NbCo4Ru5 (P4/mmm)

NbCo4Ru5 was derived from NbCo4Al5 (P4/mmm) by replacing Al by Ru.

We optimised the atoms and lattice with plane-wave PBEsol in GPAW, keeping the symmetry. We then ran r2SCAN (VASP) on the result. For comparison we relaxed it with the machine-learned potential PET-OMat-S.

Computing times, on virtual CPUs of a shared Intel Xeon server
Method | k-points | One run
PBEsol (GPAW) | 11×11×2 | 6.3 min on 8 CPUs
r2SCAN (VASP) | 11×11×2 | not given
PET-OMat-S | n/a | under 1 s on 1 CPU
PBEsol+DMFT (w2dynamics) | 14×14×2 | not given
One run is the wall time to compute the 10-atom cell from scratch, at fixed geometry with those k-points, plus any analysis of its bands, orbitals and charges, which differs between methods. DMFT's k-points and times are for primitive cells, which can have fewer atoms, and one run covers its bands and all the iterations of its loop.

The cell's proportions changed by 30% as it relaxed. A machine-learned potential finds that this structure, once disturbed, distorts and gains at least 7 meV per atom. The density of states is a broadened average over interpolated bands, and can be 20% or more from the value at the Fermi level itself. The spins were started parallel, and another order may lie lower.

{"space_group": "P4/mmm (No. 123)", "abc_angstrom": [2.613, 2.613, 18.321], "angles": [90, 90, 90], "sites": [["Ru", "1d", 0.5, 0.5, 0.5], ["Ru", "2h", 0.5, 0.5, 0.1185], ["Ru", "2h", 0.5, 0.5, 0.3086], ["Co", "2g", 0, 0, 0.2108], ["Co", "2g", 0, 0, 0.4039], ["Nb", "1a", 0, 0, 0]]}

Property | PBEsol | PET-OMat-S | r2SCAN
Formation energy (eV/atom) | 0.150 | 0.169 | n/a
Spin moment per atom (μB) | 0.30 | n/a | 0.75
Volume per atom (Å³) | 12.51 | 12.97 | n/a
Bulk modulus (GPa) | n/a | 232 | n/a
Density of states at E_F (states/eV per atom) | 1.39 | n/a | 1.17

It has no band gap in PBEsol, and the states at the Fermi level are mainly Ru d and Co d. Dynamical mean-field theory (PBEsol+DMFT in w2dynamics; U = 7.3 eV and J = 0.88 eV on Co d; U = 3 eV and J = 0.48 eV on Nb d; U = 4.7 eV and J = 0.62 eV on Ru d) describes the paramagnet at 600 K. Such results depend on U and J. The paramagnet is a Fermi liquid. It has a mass enhancement of 1.5 and no large unscreened d moment.

At 0 K, PET-OMat-S finds no imaginary vibration at the zone centre. In PBEsol it is unstable against its elements.